Relaxed structures: MgY4In3

The outermost plane of In on both faces of a (100) film of MgY4In3 was replaced by Ga, Hg or Pb. The film has 32 atoms in its cell. They relaxed, at the in-plane lattice that an earlier step gave it.

A (100) film of MgY4In3, about 10 Å thick ({110} on the underlying cubic axes), relaxed in PBEsol:
32
Lattice="14.9268 0 0 0 5.2336 0 0 0 20.8503" pbc="T T F"
Y 1.856 0 6.382
Y 13.071 0 6.382
Mg 7.463 2.617 6.358
Y 5.531 0 6.528
Y 9.396 0 6.528
In 3.734 2.617 6.497
In 11.193 2.617 6.497
In 0 2.617 6.642
Mg 0 0 9.021
In 7.463 0 9.043
In 3.632 0 9.058
In 11.295 0 9.058
Y 5.631 2.617 9.115
Y 9.296 2.617 9.115
Y 1.893 2.617 9.249
Y 13.034 2.617 9.249
Y 5.571 0 11.602
Y 9.356 0 11.602
Y 1.833 0 11.736
Y 13.094 0 11.736
In 0 2.617 11.807
In 3.832 2.617 11.792
Mg 7.463 2.617 11.829
In 11.095 2.617 11.792
In 7.463 0 14.208
Y 1.932 2.617 14.322
Y 12.995 2.617 14.322
In 3.729 0 14.354
In 11.197 0 14.354
Mg 0 0 14.492
Y 5.607 2.617 14.468
Y 9.319 2.617 14.468

A (100) film of MgY4In3, about 10 Å thick ({110} on the underlying cubic axes), relaxed in r2SCAN:
32
Lattice="14.9268 0 0 0 5.2336 0 0 0 20.8503" pbc="T T F"
Y 1.866 0 6.27
Y 13.061 0 6.27
Mg 7.463 2.617 6.327
Y 5.549 0 6.425
Y 9.378 0 6.425
In 3.76 2.617 6.427
In 11.167 2.617 6.427
In 0 2.617 6.602
Mg 0 0 8.949
In 3.635 0 9.002
In 7.463 0 8.996
In 11.292 0 9.002
Y 5.633 2.617 9.117
Y 9.294 2.617 9.117
Y 1.895 2.617 9.233
Y 13.032 2.617 9.233
Y 5.569 0 11.617
Y 9.358 0 11.617
Y 1.831 0 11.734
Y 13.096 0 11.734
In 3.828 2.617 11.848
In 11.099 2.617 11.848
In 0 2.617 11.855
Mg 7.463 2.617 11.901
In 7.463 0 14.248
In 3.704 0 14.423
In 11.223 0 14.423
Y 1.914 2.617 14.425
Y 13.013 2.617 14.425
Mg 0 0 14.523
Y 5.598 2.617 14.581
Y 9.329 2.617 14.581

A (100) film of MgY4In3, about 10 Å thick ({110} on the underlying cubic axes), with Ga for the outermost In, relaxed in PBEsol:
32
Lattice="14.9268 0 0 0 5.2336 0 0 0 21.1346" pbc="T T F"
Mg 7.463 2.617 6.473
Y 1.813 0 6.639
Y 13.114 0 6.639
Y 5.376 0 6.687
Y 9.551 0 6.687
Ga 3.672 2.617 6.784
Ga 11.255 2.617 6.784
Ga 0 2.617 6.937
In 7.463 0 9.156
Y 5.602 2.617 9.172
Y 9.324 2.617 9.172
Mg 0 0 9.298
In 3.618 0 9.295
In 11.308 0 9.295
Y 1.863 2.617 9.349
Y 13.064 2.617 9.349
Y 5.601 0 11.786
Y 9.326 0 11.786
In 3.845 2.617 11.84
Mg 7.463 2.617 11.836
In 11.082 2.617 11.84
Y 1.861 0 11.963
Y 13.066 0 11.963
In 0 2.617 11.979
Ga 7.463 0 14.198
Ga 3.792 0 14.351
Ga 11.135 0 14.351
Y 2.087 2.617 14.447
Y 12.84 2.617 14.447
Y 5.65 2.617 14.495
Y 9.276 2.617 14.495
Mg 0 0 14.662

A (100) film of MgY4In3, about 10 Å thick ({110} on the underlying cubic axes), with Ga for the outermost In, relaxed in r2SCAN:
32
Lattice="14.9268 0 0 0 5.2336 0 0 0 21.1346" pbc="T T F"
Mg 7.463 2.617 6.418
Y 1.837 0 6.538
Y 13.09 0 6.538
Y 5.424 0 6.61
Y 9.503 0 6.61
Ga 3.732 2.617 6.699
Ga 11.195 2.617 6.699
Ga 0 2.617 6.868
Mg 0 0 9.229
In 7.463 0 9.166
Y 5.614 2.617 9.176
Y 9.312 2.617 9.176
In 3.637 0 9.259
In 11.289 0 9.259
Y 1.874 2.617 9.295
Y 13.053 2.617 9.295
Y 5.589 0 11.839
Y 9.337 0 11.839
In 3.826 2.617 11.876
Mg 7.463 2.617 11.906
In 11.101 2.617 11.876
Y 1.849 0 11.959
Y 13.078 0 11.959
In 0 2.617 11.969
Ga 7.463 0 14.267
Ga 3.732 0 14.435
Ga 11.195 0 14.435
Y 2.039 2.617 14.524
Y 12.888 2.617 14.524
Y 5.627 2.617 14.597
Y 9.3 2.617 14.597
Mg 0 0 14.717

A (100) film of MgY4In3, about 10 Å thick ({110} on the underlying cubic axes), with Hg for the outermost In, relaxed in PBEsol:
32
Lattice="14.9268 0 0 0 5.2336 0 0 0 21.1346" pbc="T T F"
Mg 7.463 2.617 6.451
Y 1.836 0 6.646
Y 13.091 0 6.646
Y 5.476 0 6.682
Y 9.451 0 6.682
Hg 3.749 2.617 6.768
Hg 11.178 2.617 6.768
Hg 0 2.617 6.888
In 7.463 0 9.231
Y 5.613 2.617 9.208
Y 9.314 2.617 9.208
Mg 0 0 9.275
In 3.646 0 9.27
In 11.281 0 9.27
Y 1.877 2.617 9.319
Y 13.05 2.617 9.319
Y 5.586 0 11.815
Y 9.34 0 11.815
Y 1.85 0 11.927
Y 13.077 0 11.927
In 0 2.617 11.904
In 3.817 2.617 11.865
Mg 7.463 2.617 11.859
In 11.11 2.617 11.865
Hg 7.463 0 14.247
Hg 3.714 0 14.367
Hg 11.212 0 14.367
Y 1.988 2.617 14.452
Y 5.627 2.617 14.489
Y 9.3 2.617 14.489
Y 12.939 2.617 14.452
Mg 0 0 14.683

A (100) film of MgY4In3, about 10 Å thick ({110} on the underlying cubic axes), with Hg for the outermost In, relaxed in r2SCAN:
32
Lattice="14.9268 0 0 0 5.2336 0 0 0 21.1346" pbc="T T F"
Mg 7.463 2.617 6.391
Y 1.844 0 6.553
Y 5.502 0 6.595
Y 9.425 0 6.595
Y 13.082 0 6.553
Hg 3.778 2.617 6.683
Hg 11.149 2.617 6.683
Hg 0 2.617 6.814
Mg 0 0 9.232
In 3.653 0 9.232
In 7.463 0 9.223
In 11.274 0 9.232
Y 5.613 2.617 9.195
Y 9.314 2.617 9.195
Y 1.883 2.617 9.284
Y 13.044 2.617 9.284
Y 1.851 0 11.94
Y 5.581 0 11.851
Y 9.346 0 11.851
Y 13.076 0 11.94
In 0 2.617 11.911
In 3.81 2.617 11.903
Mg 7.463 2.617 11.903
In 11.117 2.617 11.903
Hg 7.463 0 14.321
Hg 3.686 0 14.452
Hg 11.241 0 14.452
Y 1.961 2.617 14.539
Y 12.965 2.617 14.539
Y 5.619 2.617 14.582
Y 9.308 2.617 14.582
Mg 0 0 14.743

A (100) film of MgY4In3, about 10 Å thick ({110} on the underlying cubic axes), with Pb for the outermost In, relaxed in PBEsol:
32
Lattice="14.9268 0 0 0 5.2336 0 0 0 21.1346" pbc="T T F"
Pb 3.907 2.617 6.252
Pb 11.02 2.617 6.252
Mg 7.463 2.617 6.375
Y 1.993 0 6.568
Y 12.934 0 6.568
Pb 0 2.617 6.733
Y 5.517 0 6.81
Y 9.41 0 6.81
Mg 0 0 9.23
Y 5.649 2.617 9.181
Y 9.278 2.617 9.181
In 3.65 0 9.306
In 11.277 0 9.306
Y 1.96 2.617 9.285
Y 12.967 2.617 9.285
In 7.463 0 9.355
Y 5.504 0 11.85
Y 9.423 0 11.85
In 0 2.617 11.78
In 3.813 2.617 11.828
In 11.114 2.617 11.828
Mg 7.463 2.617 11.905
Y 1.815 0 11.954
Y 13.112 0 11.954
Y 1.947 2.617 14.325
Y 12.98 2.617 14.325
Pb 7.463 0 14.401
Y 5.47 2.617 14.566
Y 9.456 2.617 14.566
Mg 0 0 14.76
Pb 3.556 0 14.882
Pb 11.37 0 14.882

A (100) film of MgY4In3, about 10 Å thick ({110} on the underlying cubic axes), with Pb for the outermost In, relaxed in r2SCAN:
32
Lattice="14.9268 0 0 0 5.2336 0 0 0 21.1346" pbc="T T F"
Pb 3.956 2.617 6.104
Pb 10.97 2.617 6.104
Mg 7.463 2.617 6.249
Y 2.01 0 6.475
Y 12.916 0 6.475
Pb 0 2.617 6.668
Y 5.542 0 6.751
Y 9.385 0 6.751
Y 5.652 2.617 9.135
Y 9.275 2.617 9.135
Mg 0 0 9.218
Y 1.974 2.617 9.239
Y 12.952 2.617 9.239
In 3.654 0 9.279
In 11.273 0 9.279
In 7.463 0 9.38
In 0 2.617 11.755
Y 5.489 0 11.895
Y 9.438 0 11.895
In 3.81 2.617 11.856
Mg 7.463 2.617 11.917
In 11.117 2.617 11.856
Y 1.812 0 12
Y 13.115 0 12
Y 1.921 2.617 14.384
Y 13.005 2.617 14.384
Pb 7.463 0 14.467
Y 5.453 2.617 14.66
Y 9.474 2.617 14.66
Mg 0 0 14.885
Pb 3.507 0 15.031
Pb 11.42 0 15.031
